Trigonal MnRe2O8 from first principles

This crystal was modelled from CoRe2O8 (P-3m1) by replacing Co by Mn.

r2SCAN+rVV10: meta-GGA DFT (our DFT code), gave the structure
G0W0@r2SCAN: many-body GW (VASP), at the r2SCAN+rVV10 geometry

Computing times, on virtual CPUs of a shared AMD EPYC server
Method | k-points | One run
r2SCAN+rVV10 (our DFT code) | 6×6×5 | 38 s on 2 CPUs
r2SCAN+rVV10 (VASP) | 6×6×5 | not given
TM (VASP) | 6×6×5 | not given
r2SCAN (our DFT code) | 6×6×5 | 36 s on 1 CPU
HISS (our DFT code) | 4×4×3 | 64 s on 2 CPUs
HSE06 (our DFT code) | 6×6×5 | 50 s on 8 CPUs
G0W0@r2SCAN (VASP) | 3×3×3 | not given
evGW0@r2SCAN (VASP) | 3×3×2 | not given
G0W0+BSE (VASP) | 5×5×4 | not given
PBEsol+DMFT (w2dynamics) | 6×6×6 | not given
One run is the wall time to compute the 11-atom cell from scratch, at fixed geometry with those k-points, plus any analysis of its bands, orbitals and charges, which differs between methods. The time of a method with +BSE in its name includes its semilocal bands and screening, but not the run whose gap it borrows. DMFT's k-points and times are for primitive cells, which can have fewer atoms, and one run covers its bands and all the iterations of its loop.

The G0W0@r2SCAN gap is rough, as its basis and k-mesh aren't fully converged. Spin-orbit coupling is left out of the properties listed below, though the crystal holds Re. The formation energy's elemental references include antiferromagnetic fcc Mn. Bulk MnRe2O8 was computed with parallel spins. At its relaxed geometry under rVV10, the lower of two antiparallel starts ends about 15 meV per magnetic atom lower, so the moment, gap and stability given are not the ground state's.

Property | r2SCAN+rVV10 | G0W0@r2SCAN
Band gap (eV) | 1.98 | 4.10
Formation energy (eV/atom) | −1.842 | n/a
Spin moment per atom (μB) | 0.45 | n/a
Volume per atom (Å³) | 15.80 | n/a

In r2SCAN+rVV10 the valence edge is mainly Mn d; the conduction edge is mainly Re d and O p. The self-consistent evGW0@r2SCAN in the program VASP gives a band gap of 4.77 eV. Dynamical mean-field theory (PBEsol+DMFT in w2dynamics; U = 6.8 eV and J = 0.76 eV on Mn d; a static U of 8 eV on O p) describes the paramagnet at 600 K. Such results depend on U and J, and a gap is typically 0.6 eV off. The paramagnet is an insulator, whose states are 59% Mn d just below the gap and 1% just above. It has a gap of about 2.9 eV and unscreened d moments of up to 4.7 μB. Excitons were added by the Bethe-Salpeter equation (G0W0+BSE, in VASP), on r2SCAN bands moved rigidly to the gap of G0W0@r2SCAN. In tests, such excitons' binding energies lay 10 to 90% above those of published calculations. The ions are held still. In a polar crystal their screening weakens the real binding, at times severalfold if it is well under 1 eV. In a magnet the binding energy is rough, and excitons that flip a spin are left out. The equation's k-mesh and limited bands can put its refractive index 5% off, or 10% near the absorption edge. Too narrow a borrowed gap puts the excitons too low by as much, and an index too high. In G0W0+BSE, the lowest direct exciton's binding energy is 1.29 eV, the lowest bright exciton's energy is 3.38 eV and the mean refractive index at 589 nm is 1.98. The binding energy counts from the smallest direct gap, and that exciton is dark or weak.

The measured lattice constant a is 5.8661 Å at 295 K (Ni et al., 2026), while r2SCAN+rVV10 gives 5.821 Å. The measured lattice constant c is 6.0755 Å at 295 K (Ni et al., 2026), while r2SCAN+rVV10 gives 5.923 Å.

At 0 K, rVV10 in our DFT code finds it unstable in this magnetic order.

The crystal is trigonal (P-3m1). Its primitive cell in extended XYZ format, in Å:
11
Lattice="5.8213 0 0 -2.9106 5.0414 0 0 0 5.9227" pbc="T T T"
O 0 3.361 3.472
O 2.911 1.68 2.451
O -1.419 4.18 1.195
O 4.33 0.861 4.728
O 0 1.722 1.195
O 2.911 3.319 4.728
O 1.419 4.18 1.195
O 1.492 0.861 4.728
Mn 0 0 0
Re 0 3.361 1.761
Re 2.911 1.68 4.162